Relaxed structures: Sc8RuCu2

One point defect at a time was put into Sc8RuCu2: Sc vacancy (next to 1 Cu and 1 Ru); Sc interstitial. The perfect cell has 33 atoms. Its lattice was held, and the atoms relaxed.

Sc8RuCu2 (P-1), relaxed in r2SCAN:
{"group": "P-1", "cell": {"a": 4.756, "b": 6.27, "c": 8.261, "alpha": 108.63, "beta": 106.73, "gamma": 90.0}, "sites": [["Cu", "2i", 0.3188, 0.2978, 0.6376], ["Ru", "1a", 0, 0, 0], ["Sc", "2i", 0.0956, 0.4428, 0.1913], ["Sc", "2i", 0.1684, 0.9721, 0.3369], ["Sc", "2i", 0.307, 0.6965, 0.6137], ["Sc", "2i", 0.4695, 0.2055, 0.9389]]}

Sc8RuCu2 (P-1), relaxed in PBEsol:
{"group": "P-1", "cell": {"a": 4.694, "b": 6.207, "c": 8.162, "alpha": 108.28, "beta": 106.71, "gamma": 90.0}, "sites": [["Cu", "2i", 0.3179, 0.297, 0.6359], ["Ru", "1a", 0, 0, 0], ["Sc", "2i", 0.0951, 0.4442, 0.19], ["Sc", "2i", 0.1679, 0.9709, 0.3355], ["Sc", "2i", 0.3064, 0.6972, 0.613], ["Sc", "2i", 0.4701, 0.2078, 0.9403]]}

A neutral Sc interstitial in Sc8RuCu2 (P-1), 33-atom cell, relaxed in r2SCAN:
34
Lattice="2.0778 -4.7561 -5.9153 -7.9112 2.3781 0.0186 2.0778 9.5123 -5.9153" pbc="T T T"
Ru -3.746 7.214 -11.606
Sc 1.448 4.989 -11.373
Sc -1.908 6.393 -9.395
Sc -4.159 7.744 -8.934
Sc 1.385 -0.073 -8.506
Sc 0.913 4.91 -8.305
Cu -2.354 0 -7.653
Sc -0.447 2.283 -7.686
Cu -2.308 4.507 -7.713
Cu -2.388 9.503 -7.463
Sc -0.301 7.546 -7.317
Sc -5.064 4.743 -7.194
Sc -4.885 0.033 -7.127
Sc -5.045 9.687 -6.943
Sc -3.092 6.8 -6.363
Sc -3.013 -2.324 -6.057
Sc -3.164 2.384 -5.975
Ru 2.027 0.091 -5.921
Ru -5.84 7.234 -5.864
Sc -0.737 0.057 -5.705
Sc -0.655 4.765 -5.644
Sc 1.144 -2.107 -4.867
Sc 1.13 2.391 -4.711
Sc 1.167 7.24 -4.479
Sc -3.413 8.763 -4.526
Cu -1.432 2.399 -4.131
Sc -3.496 4.796 -4.101
Cu -1.417 7.072 -4.149
Sc -3.537 -0.006 -3.971
Cu -1.372 -2.26 -3.899
Sc -5.32 2.421 -3.237
Sc -5.465 7.072 -3.185
Sc -0.566 0.127 -2.574
Sc -2.492 2.365 -1.809

A neutral Sc interstitial in Sc8RuCu2 (P-1), 33-atom cell, relaxed in PBEsol:
34
Lattice="2.0362 -4.6939 -5.8635 -7.8174 2.3469 -0.0043 2.0362 9.3878 -5.8635" pbc="T T T"
Ru -3.716 7.113 -11.53
Sc 1.4 4.917 -11.251
Sc -1.385 3.966 -10.331
Sc -1.902 6.371 -9.304
Sc -4.197 7.611 -8.88
Sc 1.344 -0.074 -8.439
Sc 0.833 4.848 -8.231
Cu -2.313 4.452 -7.664
Cu -2.323 -0.014 -7.598
Sc -0.479 2.243 -7.618
Cu -2.356 9.343 -7.426
Sc -5.037 4.697 -7.164
Sc -0.281 7.466 -7.232
Sc -4.843 0.025 -7.121
Sc -4.994 9.561 -6.927
Sc -3.065 6.736 -6.327
Sc -2.989 -2.313 -6.022
Sc -3.156 2.357 -5.952
Ru 1.988 0.094 -5.874
Ru -5.788 7.15 -5.833
Sc -0.729 0.045 -5.652
Sc -0.671 4.715 -5.603
Sc 1.145 -2.095 -4.834
Sc 1.1 2.364 -4.662
Sc 1.165 7.137 -4.438
Cu -1.448 2.362 -4.108
Sc -3.46 4.741 -4.096
Cu -1.413 6.985 -4.116
Sc -3.501 -0.002 -3.973
Cu -1.355 -2.224 -3.864
Sc -5.268 2.392 -3.231
Sc -5.43 6.959 -3.166
Sc -0.552 0.126 -2.567
Sc -2.476 2.322 -1.791
